Computed properties of CaGa2GeTe (P63mc)

The starting structure is that of CaGa2P2 (P6_3/mmc), with P replaced by equal parts of Ge and Te in one ordered arrangement.

How was it computed?
GPAW relaxed the cell in PBE, with GPAW's PBE PAW data sets, plane waves to 500 eV, Gaussian smearing of 0.1 eV. A copy was also relaxed with the machine-learned potential PET-MAD-S 1.6.

Computing times, on virtual CPUs of a shared server
Method | k-points | One run
PBE (GPAW) | 9×9×2 | 3 min on 2 CPUs
PET-MAD-S 1.6 | n/a | under 1 s on 1 CPU
One run is the wall time to compute the 10-atom cell from scratch, at fixed geometry with those k-points, plus any analysis of its bands, orbitals and charges, which differs between methods.

The density of states is a broadened average over interpolated bands, and can be 20% or more from the value at the Fermi level itself. The orbitals' densities at the program's own Fermi level add up to more than the PBE density of states. Two such values in three are over 10% too low, and some by half.

What does the calculation predict?
Formation energy (eV/atom): PBE gives −0.464, PET-MAD-S 1.6 gives −0.544
Volume per atom (Å³): PBE gives 27.19, PET-MAD-S 1.6 gives 26.20
Bulk modulus (GPa): PBE gives 39, PET-MAD-S 1.6 gives 46
Density of states at E_F (states/eV per atom): PBE gives 0.05

It has no band gap in PBE.

What is known of its stability?
At 0 K, PBE finds no imaginary vibration at the zone centre.

Where are the atoms?
The crystal is hexagonal (P63mc). Its primitive cell in JSON:
{"lattice_angstrom": [[4.2439, 0.0, 0.0], [-2.122, 3.6753, 0.0], [0.0, 0.0, 17.4314]], "species": ["Ca", "Ca", "Ga", "Ga", "Ga", "Ga", "Ge", "Ge", "Te", "Te"], "fractional": [[0.0, 0.0, 0.0188], [0.0, 0.0, 0.5188], [0.6667, 0.3333, 0.807], [0.3333, 0.6667, 0.1594], [0.3333, 0.6667, 0.307], [0.6667, 0.3333, 0.6594], [0.3333, 0.6667, 0.6219], [0.6667, 0.3333, 0.1219], [0.6667, 0.3333, 0.3929], [0.3333, 0.6667, 0.8929]]}